Relaxed structures: AuAg2Bi2

Biaxial strain was applied to AuAg2Bi2 in the (100) plane. Positive strain is tensile. Indices refer to the conventional cell of the ordered crystal (Cmce). The atoms and the rest of the lattice relaxed, so that the only stress is the imposed one.

AuAg2Bi2 (Cmce), unstable to distortion according to a learned potential, relaxed in r2SCAN (VASP):
{"group": "Cmce", "cell": {"a": 10.838, "b": 8.752, "c": 4.967}, "sites": [["Ag", "8f", 0, 0.1687, 0.9936], ["Au", "4b", 0, 0, 0.5], ["Bi", "8e", 0.25, 0.1196, 0.25]]}

AuAg2Bi2 (Cmce), -2.4% biaxial strain in the (100) plane, relaxed in r2SCAN (VASP):
{"group": "Cmce", "cell": {"a": 11.101, "b": 8.543, "c": 4.848}, "sites": [["Ag", "8f", 0, 0.1677, 0.9993], ["Au", "4b", 0, 0, 0.5], ["Bi", "8e", 0.25, 0.1219, 0.25]]}

AuAg2Bi2 (Cmce), -2.4% biaxial strain in the (100) plane, relaxed in PBEsol (VASP):
{"group": "Cmce", "cell": {"a": 10.796, "b": 8.34, "c": 4.898}, "sites": [["Ag", "8f", 0, 0.1671, 0.9903], ["Au", "4b", 0, 0, 0.5], ["Bi", "8e", 0.25, 0.1234, 0.25]]}

AuAg2Bi2 (Cmce), -1.2% biaxial strain in the (100) plane, relaxed in r2SCAN (VASP):
{"group": "Cmce", "cell": {"a": 10.977, "b": 8.648, "c": 4.908}, "sites": [["Ag", "8f", 0, 0.1681, 0.9973], ["Au", "4b", 0, 0, 0.5], ["Bi", "8e", 0.25, 0.1208, 0.25]]}

AuAg2Bi2 (Cmce), -1.2% biaxial strain in the (100) plane, relaxed in PBEsol (VASP):
{"group": "Cmce", "cell": {"a": 10.663, "b": 8.443, "c": 4.959}, "sites": [["Ag", "8f", 0, 0.1675, 0.986], ["Au", "4b", 0, 0, 0.5], ["Bi", "8e", 0.25, 0.1231, 0.25]]}

AuAg2Bi2 (Cmce), +1.2% biaxial strain in the (100) plane, relaxed in r2SCAN (VASP):
{"group": "Cmce", "cell": {"a": 10.656, "b": 8.858, "c": 5.027}, "sites": [["Ag", "8f", 0, 0.1698, 0.9867], ["Au", "4b", 0, 0, 0.5], ["Bi", "8e", 0.25, 0.1178, 0.25]]}

AuAg2Bi2 (Cmce), +1.2% biaxial strain in the (100) plane, relaxed in PBEsol (VASP):
{"group": "Cmce", "cell": {"a": 10.354, "b": 8.648, "c": 5.079}, "sites": [["Ag", "8f", 0, 0.1687, 0.973], ["Au", "4b", 0, 0, 0.5], ["Bi", "8e", 0.25, 0.1223, 0.25]]}

AuAg2Bi2 (Cmce), +2.4% biaxial strain in the (100) plane, relaxed in r2SCAN (VASP):
{"group": "Cmce", "cell": {"a": 10.491, "b": 8.963, "c": 5.087}, "sites": [["Ag", "8f", 0, 0.1714, 0.9794], ["Au", "4b", 0, 0, 0.5], ["Bi", "8e", 0.25, 0.1165, 0.25]]}

AuAg2Bi2 (Cmce), +2.4% biaxial strain in the (100) plane, relaxed in PBEsol (VASP):
{"group": "Cmce", "cell": {"a": 10.156, "b": 8.751, "c": 5.139}, "sites": [["Ag", "8f", 0, 0.1698, 0.9635], ["Au", "4b", 0, 0, 0.5], ["Bi", "8e", 0.25, 0.1229, 0.25]]}

AuAg2Bi2 (Cmce), +2.4% biaxial strain in the (100) plane, other dimensions held, relaxed in r2SCAN (VASP):
{"group": "Cmce", "cell": {"a": 10.834, "b": 8.963, "c": 5.087}, "sites": [["Ag", "8f", 0, 0.1705, 0.9928], ["Au", "4b", 0, 0, 0.5], ["Bi", "8e", 0.25, 0.1131, 0.25]]}

AuAg2Bi2 (Cmce), +2.4% biaxial strain in the (100) plane, other dimensions held, relaxed in PBEsol (VASP):
{"group": "Cmce", "cell": {"a": 10.503, "b": 8.751, "c": 5.139}, "sites": [["Ag", "8f", 0, 0.1691, 0.9755], ["Au", "4b", 0, 0, 0.5], ["Bi", "8e", 0.25, 0.1205, 0.25]]}
